Relaxed structures: HfVO4

The outermost plane of O on both faces of a (001) film of HfVO4 was replaced by S or Se. The film has 18 atoms in its cell. They relaxed, at the in-plane lattice that an earlier step gave it.

A (001) film of HfVO4, about 10 Å thick ({110} on the underlying tetragonal axes), spin-polarized, relaxed in PBEsol (our DFT code):
18
Lattice="3.0702 0 0 0 6.5722 0 0 0 22.2705" pbc="T T F"
O 0 3.286 6.393
Hf 1.535 3.286 7.581
O 1.535 1.142 7.79
O 1.535 5.431 7.79
V 0 0 8.115
O 0 3.286 9.115
O 0 0 9.867
V 1.535 0 11.135
O 1.535 1.857 11.135
Hf 0 3.286 11.135
O 1.535 4.715 11.135
O 0 0 12.403
O 0 3.286 13.156
V 0 0 14.156
O 1.535 1.142 14.48
O 1.535 5.431 14.48
Hf 1.535 3.286 14.689
O 0 3.286 15.877

A (001) film of HfVO4, about 10 Å thick ({110} on the underlying tetragonal axes), spin-polarized, relaxed in r2SCAN (VASP):
18
Lattice="3.0702 0 0 0 6.5722 0 0 0 22.2705" pbc="T T F"
O 0 3.286 6.4
Hf 1.535 3.286 7.574
O 1.535 1.151 7.76
O 1.535 5.421 7.76
V 0 0 8.094
O 0 3.286 9.121
O 0 0 9.865
V 1.535 0 11.135
O 1.535 1.856 11.135
Hf 0 3.286 11.135
O 1.535 4.717 11.135
O 0 0 12.405
O 0 3.286 13.15
V 0 0 14.176
O 1.535 1.151 14.51
O 1.535 5.421 14.51
Hf 1.535 3.286 14.696
O 0 3.286 15.871

A (001) film of HfVO4, about 10 Å thick ({110} on the underlying tetragonal axes), with S for the outermost O, spin-polarized, relaxed in PBEsol (our DFT code):
18
Lattice="3.0702 0 0 0 6.5722 0 0 0 22.4837" pbc="T T F"
S 0 3.286 5.83
Hf 1.535 3.286 7.778
O 1.535 1.167 7.939
O 1.535 5.406 7.939
V 0 0 8.236
O 0 3.286 9.143
O 0 0 9.99
V 1.535 0 11.242
O 1.535 1.919 11.242
Hf 0 3.286 11.242
O 1.535 4.653 11.242
O 0 0 12.493
O 0 3.286 13.341
V 0 0 14.248
O 1.535 1.167 14.545
O 1.535 5.406 14.545
Hf 1.535 3.286 14.705
S 0 3.286 16.653

A (001) film of HfVO4, about 10 Å thick ({110} on the underlying tetragonal axes), with S for the outermost O, spin-polarized, relaxed in r2SCAN (VASP):
18
Lattice="3.0702 0 0 0 6.5722 0 0 0 22.4837" pbc="T T F"
S 0 3.286 5.79
Hf 1.535 3.286 7.779
O 1.535 1.185 7.898
O 1.535 5.387 7.898
V 0 0 8.218
O 0 3.286 9.127
O 0 0 9.963
V 1.535 0 11.242
O 1.535 1.938 11.242
Hf 0 3.286 11.242
O 1.535 4.634 11.242
O 0 0 12.521
O 0 3.286 13.357
V 0 0 14.266
O 1.535 1.185 14.586
O 1.535 5.387 14.586
Hf 1.535 3.286 14.705
S 0 3.286 16.693

A (001) film of HfVO4, about 10 Å thick ({110} on the underlying tetragonal axes), with Se for the outermost O, spin-polarized, relaxed in PBEsol (our DFT code):
18
Lattice="3.0702 0 0 0 6.5722 0 0 0 22.4837" pbc="T T F"
Se 0 3.286 5.615
Hf 1.535 3.286 7.799
O 1.535 1.183 7.918
O 1.535 5.389 7.918
V 0 0 8.231
O 0 3.286 9.112
O 0 0 9.984
V 1.535 0 11.242
O 1.535 1.94 11.242
Hf 0 3.286 11.242
O 1.535 4.632 11.242
O 0 0 12.499
O 0 3.286 13.371
V 0 0 14.253
O 1.535 1.183 14.566
O 1.535 5.389 14.566
Hf 1.535 3.286 14.685
Se 0 3.286 16.868

A (001) film of HfVO4, about 10 Å thick ({110} on the underlying tetragonal axes), with Se for the outermost O, spin-polarized, relaxed in r2SCAN (VASP):
18
Lattice="3.0702 0 0 0 6.5722 0 0 0 22.4837" pbc="T T F"
Se 0 3.286 5.605
Hf 1.535 3.286 7.796
O 1.535 1.196 7.899
O 1.535 5.376 7.899
V 0 0 8.214
O 0 3.286 9.112
O 0 0 9.961
V 1.535 0 11.242
O 1.535 1.949 11.242
Hf 0 3.286 11.242
O 1.535 4.623 11.242
O 0 0 12.523
O 0 3.286 13.372
V 0 0 14.27
O 1.535 1.196 14.585
O 1.535 5.376 14.585
Hf 1.535 3.286 14.688
Se 0 3.286 16.879
